PtCoOSe (R3m)

The starting structure is that of PtCoO2 (R-3m), with 1/2 of the O replaced by Se in one ordered arrangement.

Method
We optimised the atoms and lattice with plane-wave PBE in VASP, keeping the symmetry. For comparison we relaxed it with the machine-learned potential PET-OMAD-S.

Computing times, on virtual CPUs of a shared server
Method | k-points | One run
PBE (VASP) | 13×13×13 | 3.2 min on 1 CPU
PET-OMAD-S | n/a | under 1 s on 1 CPU
One run is the wall time to compute the 4-atom cell from scratch, at fixed geometry with those k-points, plus any analysis of its bands, orbitals and charges, which differs between methods.

The density of states is a broadened average over interpolated bands, and can be 20% or more from the value at the Fermi level itself. The orbitals' densities at the program's own Fermi level add up to more than the PBE density of states. Two such values in three are over 10% too low, and some by half. The properties listed below are for a state with no moment on Co. The Fermi velocity is from interpolated bands, which at times puts it 10 to 20% too low.

Structure
The crystal is trigonal (R3m). Its primitive cell in fractional coordinates:
a, b, c = 3.139, 3.139, 6.907 Å; α, β, γ = 103.13°, 103.13°, 60°
O 0.109 0.109 0.327
Co 0.4912 0.4912 0.4735
Se 0.8908 0.8908 0.6723
Pt 0.0091 0.0091 0.0272

Properties
Formation energy (eV/atom): PBE gives −0.308
Volume per atom (Å³): PBE gives 14.22, PET-OMAD-S gives 13.29
Bulk modulus (GPa): PET-OMAD-S gives 165
Density of states at E_F (states/eV per atom): PBE gives 0.45
Mean Fermi velocity (10⁵ m/s): PBE gives 3.1

It has no band gap in PBE, and the states at the Fermi level are mainly Co d and Pt d.

Stability
At 0 K, PET-OMAD-S finds no imaginary vibration in a supercell of 16 atoms.